TaNbRu2 (Imma)

TaNbRu2 was derived from TaRu (Cmmm) by replacing 50% of the Ta by Nb in an ordered pattern.

Structure relaxed by r2SCAN in our DFT code. Also run on that structure: RPA@r2SCAN (VASP). Relaxed separately: the hybrid HSE06 (our DFT code) and PBEsol (our DFT code).

Computing times, on virtual CPUs of a shared AMD EPYC server
Method | k-points | One run
r2SCAN (our DFT code) | 9×9×9 | 2 min on 1 CPU
r2SCAN (VASP) | 9×9×9 | not given
PBEsol (our DFT code) | 9×9×9 | 62 s on 1 CPU
SCAN (VASP) | 9×9×9 | not given
TM (VASP) | 9×9×9 | not given
HSE06 (our DFT code) | 7×7×7 | 83 s on 8 CPUs
RPA@r2SCAN (VASP) | n/a | not given
One run is the wall time to compute the 8-atom cell from scratch, at fixed geometry with those k-points, plus any analysis of its bands, orbitals and charges, which differs between methods. The RPA's time for a cell covers about twenty starts of its program, on the primitive cell and several k-meshes, which count as one run.

The RPA's numerical error is about 5 meV per atom in a crystal with a clear gap and 15 in one without, or at times three times that, so it doesn't resolve smaller differences. HSE06 tends to make a metal's bands too wide and its moments too large, so a GGA is often nearer to measurement. The density of states is a broadened average over interpolated bands, and can be 20% or more from the value at the Fermi level itself.

The crystal is orthorhombic (Imma). Its primitive cell in extended XYZ format, in Å:
8
Lattice="3.0661 -3.387 3.0337 3.0661 3.387 3.0337 -3.0661 -3.387 3.0337" pbc="T T T"
Ru 0 -4.929 4.551
Ru 3.066 -1.543 4.551
Ru 0 -1.844 4.551
Ru 3.066 1.543 4.551
Nb -1.629 -3.387 3.034
Nb 1.629 -3.387 6.067
Ta 1.449 0 3.034
Ta 1.617 -3.387 3.034

Formation energy (eV/atom): r2SCAN gives −0.316, HSE06 gives −0.428, PBEsol gives −0.255, RPA@r2SCAN gives −0.305
Volume per atom (Å³): r2SCAN gives 15.75, HSE06 gives 15.60, PBEsol gives 15.48
Bulk modulus (GPa): HSE06 gives 267, PBEsol gives 263
Density of states within 0.4 eV of E_F (states/eV per atom): r2SCAN gives 0.84, HSE06 gives 0.65, PBEsol gives 0.90
Shear modulus (GPa): PBEsol gives 58
Debye temperature from elasticity (K): PBEsol gives 288

It has no band gap in r2SCAN, and the states at the Fermi level are mainly Ru d, Nb d and Ta d. It has none in HSE06 either.

At 0 K, r2SCAN finds no imaginary vibration at the zone centre. In RPA@r2SCAN (VASP), at the r2SCAN geometry, this crystal's energy of mixing from TaRu and NbRu in the Cmmm structure is −7.2 meV/atom. Between two structures, the frozen 4f shell of Ta can add up to 5 meV per atom for each 1% by which their volumes differ.